Crystal record: Ni2TlF6 (P42/mnm)

The starting structure is that of LiV2F6 (P42/mnm), with V replaced by Ni, and Li replaced by Tl.

VASP relaxed the atoms and the lattice in PBE+U, with PBE PAW potentials (F, Ni_pv, Tl_d), a 520 eV cutoff, Gaussian smearing of 0.05 eV, U = 6.2 eV on Ni d and 5×5×2 k-points along the computed cell's own vectors. r2SCAN was run once at that geometry, with no U, from the same starting spins. The spins are collinear and spin–orbit coupling is left out, so no moment has an orbital part. An atom's moment is the part within a sphere round it, so the atoms' moments needn't add up to the cell's. In a test, such moments on V to Ni lay typically 0.2 to 0.4 μB from measured ordered moments. In a test, a search of spin orders like the one below ended with antiparallel spins for three in four known antiferromagnets, and with parallel ones for seven in eight ferromagnets.

Computing times, on virtual CPUs of a shared Intel Xeon server
Method | k-points | Work | Runs | Total CPU time
PBE+U (VASP) | 5×5×2 | 1 cell of 18 atoms, relaxed | 14 | 5.9 h
r2SCAN (VASP) | 5×5×2 | 1 cell of 18 atoms, fixed geometry | 1 | 69 min
A total includes any relaxation, mostly from another method's geometry, and further runs for band edges, spin states, other properties or references, whose cells and meshes can differ.

A machine-learned potential finds that the relaxed structure, once disturbed, distorts and gains about 13 meV per atom or more. In a metal, r2SCAN tends to overstate moments. The PBE+U formation energy is against the pure elements, each relaxed by the same method but with no U on Ni. It includes the fitted corrections of Wang et al. (2021) that the Materials Project uses: −0.462 eV for each F and −2.541 eV for each Ni. In a test on known compounds, such values lay typically 0.05 eV per atom from measured enthalpies, and over 0.18 in one case of ten. It doesn't show whether the crystal is stable against other compounds.

Net spin moment of the 18-atom cell: PBE+U gives 0.00 μB, r2SCAN gives 0.00 μB
Formation energy: PBE+U gives −2.170 eV/atom
Volume: PBE+U gives 13.84 Å³ per atom

In PBE+U the state given has antiparallel spins that cancel, and no gap or one of under 0.1 eV. Its spins started with sizes of 3 μB on Ni. The crystal was first relaxed from a start with parallel spins, and two other patterns of signs were then tried at that geometry. The lower lay 18 meV per atom of Ni below the first state, so it was relaxed in its turn and is the one given. The first had parallel spins, with a net moment of 6.92 μB for this cell. An order that wasn't tried may lie lower. The relaxation kept the symmetry of the atoms and their starting spins. Any distortions of under 0.02 Å were then averaged out.

The crystal is tetragonal (P42/mnm). Its 18-atom cell in POSCAR format:
Ni2TlF6
1.0
5.0173 0 0
0 5.0173 0
0 0 9.8961
F Ni Tl
12 4 2
Direct
0.7122 0.7122 0.6895
0.2878 0.2878 0.6895
0.3301 0.3301 0
0.1699 0.8301 0.5
0.8301 0.1699 0.5
0.6699 0.6699 0
0.2878 0.2878 0.3105
0.2122 0.7878 0.8105
0.7878 0.2122 0.8105
0.7878 0.2122 0.1895
0.2122 0.7878 0.1895
0.7122 0.7122 0.3105
0 0 0.6685
0.5 0.5 0.1685
0.5 0.5 0.8315
0 0 0.3315
0.5 0.5 0.5
0 0 0

Spin moments in μB, in the same order of atoms:
PBE+U: −0.04 −0.04 0.00 0.00 0.00 0.00 −0.04 0.04 0.04 0.04 0.04 −0.04 1.84 −1.84 −1.84 1.84 −0.22 0.22
r2SCAN: −0.06 −0.06 0.00 0.00 0.00 0.00 −0.06 0.06 0.06 0.06 0.06 −0.06 1.74 −1.74 −1.74 1.74 −0.36 0.36